Ba4MnNiO6 (Cc)

The starting structure is that of Ba2MnO3 (Cc), with the Mn on one of its sites replaced by Ni.

VASP relaxed the atoms and the lattice in PBE+U, with PBE PAW potentials (O, Mn_pv, Ni_pv, Ba_sv_GW), a 520 eV cutoff, Gaussian smearing of 0.05 eV, U = 3.9 eV on Mn d, U = 6.2 eV on Ni d and 4×4×2 k-points along the computed cell's own vectors. r2SCAN was run once at that geometry, with no U, from the same starting spins. The spins are collinear and spin–orbit coupling is left out, so no moment has an orbital part. An atom's moment is the part within a sphere round it, so the atoms' moments needn't add up to the cell's. In a test, such moments on V to Ni lay typically 0.2 to 0.4 μB from measured ordered moments. In a test, a search of spin orders like the one below ended with antiparallel spins for three in four known antiferromagnets, and with parallel ones for seven in eight ferromagnets.

Computing times, on virtual CPUs of a shared Intel Xeon server
Method | k-points | Work | Runs | Total CPU time
PBE+U (VASP) | 4×4×2 | 1 cell of 24 atoms, relaxed | 9 | 30 h
r2SCAN (VASP) | 4×4×2 | 1 cell of 24 atoms, fixed geometry | 1 | 2.4 h
A total includes any relaxation, mostly from another method's geometry, and further runs for band edges, spin states, other properties or references, whose cells and meshes can differ.

The PBE+U formation energy is against the pure elements, each relaxed by the same method but with no U on Mn or Ni. It includes the fitted corrections of Wang et al. (2021) that the Materials Project uses: −0.687 eV for each O, −1.668 eV for each Mn and −2.541 eV for each Ni. In a test on known compounds, such values lay typically 0.05 eV per atom from measured enthalpies, and over 0.18 in one case of ten. It doesn't show whether the crystal is stable against other compounds.

Property | Method and value
Net spin moment of the 24-atom cell | PBE+U gives 6.00 μB, r2SCAN gives 6.00 μB
Formation energy | PBE+U gives −2.462 eV/atom
Volume | PBE+U gives 18.00 Å³ per atom

In PBE+U the state given has antiparallel spins that don't cancel, and a gap at the computed k-points. Its spins started with sizes of 5 μB on Mn and 3 μB on Ni. The crystal was first relaxed from a start with parallel spins, and two other patterns of signs were then tried at that geometry. The lower lay 41 meV per atom of Mn or Ni below the first state, so it was relaxed in its turn and is the one given. The first had parallel spins, with a net moment of 14.00 μB for this cell. An order that wasn't tried may lie lower. The relaxation kept the symmetry of the atoms and their starting spins. Any distortions of under 0.02 Å were then averaged out.

The crystal is monoclinic, Cc (No. 9), with a = 5.871 Å, b = 11.633 Å, c = 12.676 Å, β = 94.0°. These and the sites are of the conventional cell, and the computed one has 24 atoms.

Element | Site | Position | Spin moment in PBE+U (μB) | Spin moment in r2SCAN (μB)
O | 4a | 0.4814, 0.0990, 0.1339 | −0.04 | −0.08
O | 4a | 0.4181, 0.3226, 0.4684 | 0.02 | 0.04
O | 4a | 0.2368, 0.5991, 0.3423 | −0.02 | −0.01
O | 4a | 0.0113, 0.0971, 0.5638 | 0.03 | 0.06
O | 4a | 0.2437, 0.0174, 0.8479 | 0.00 | 0.00
O | 4a | 0.0503, 0.3291, 0.2313 | −0.04 | −0.05
Mn | 4a | 0.4603, 0.4945, 0.4313 | 4.44 | 4.24
Ni | 4a | 0.0090, 0.4983, 0.2619 | −1.70 | −1.51
Ba | 4a | 0.0060, 0.2058, 0.7478 | 0.01 | 0.01
Ba | 4a | 0.4722, 0.2058, 0.9463 | 0.00 | 0.00
Ba | 4a | 0.4781, 0.1029, 0.5259 | 0.01 | 0.01
Ba | 4a | 0.4975, 0.6061, 0.1730 | 0.00 | 0.00